Orthorhombic C2H10N2Se5 from first principles

This crystal was built from C2H10N2O5 (P21212) by replacing O by Se.

Method
Structure relaxed by r2SCAN+D3(BJ) in our DFT code. Also run on that structure: the hybrid HSE06+D3(BJ) (our DFT code). Relaxed separately: rVV10 (our DFT code).

Computing times, on virtual CPUs of a shared AMD EPYC server
Method | k-points | One run
r2SCAN+D3(BJ) (our DFT code) | 4×3×8 | 3.2 min on 4 CPUs
r2SCAN+D3(BJ) (VASP) | 4×3×8 | not given
rVV10 (our DFT code) | 4×3×8 | 3.8 min on 2 CPUs
LAK (VASP) | 4×3×8 | not given
DD-r2SCANH (our DFT code) | 2×2×5 | 2.9 min on 4 CPUs
HSE06+D3(BJ) (our DFT code) | 4×3×8 | 1.7 min on 16 CPUs
One run is the wall time to compute the 38-atom cell from scratch, at fixed geometry with those k-points, plus any analysis of its bands, orbitals and charges, which differs between methods. One run of DD-r2SCANH (our DFT code) leaves out the run for its permittivity.

The formation energy's elemental references include diamond-cubic C.

Properties
Property | Method and value
Band gap (eV) | r2SCAN+D3(BJ) gives 0.79, HSE06+D3(BJ) gives 1.41, rVV10 gives 0.43
Formation energy (eV/atom) | r2SCAN+D3(BJ) gives −0.058, rVV10 gives −0.026
Volume per atom (Å³) | r2SCAN+D3(BJ) gives 14.71, rVV10 gives 15.05
Harmonic-mean electron mass (m_e) | r2SCAN+D3(BJ) gives 1.456, HSE06+D3(BJ) gives 1.329, rVV10 gives 1.348

In r2SCAN+D3(BJ) the gap is indirect; the valence edge is mainly Se p; the conduction edge is mainly Se p and C p. The hybrid DD-r2SCANH in our DFT code disagrees on the band gap, giving 2.14 eV.

Structure
{"space_group": "P21212 (No. 18)", "abc_angstrom": [9.937, 12.64, 4.451], "angles": [90, 90, 90], "sites": [["H", "4c", 0.415, 0.1526, 0.5321], ["H", "4c", 0.4373, 0.2449, 0.2574], ["H", "4c", 0.3471, 0.2754, 0.5547], ["H", "4c", 0.2859, 0.1867, 0.3012], ["H", "4c", 0.6109, 0.0125, 0.0229], ["C", "4c", 0.0677, 0.0235, 0.1525], ["N", "4c", 0.3713, 0.2131, 0.4131], ["Se", "4c", 0.7933, 0.0511, 0.3214], ["Se", "4c", 0.0969, 0.1573, 0.0034], ["Se", "2b", 0, 0.5, 0.2062]]}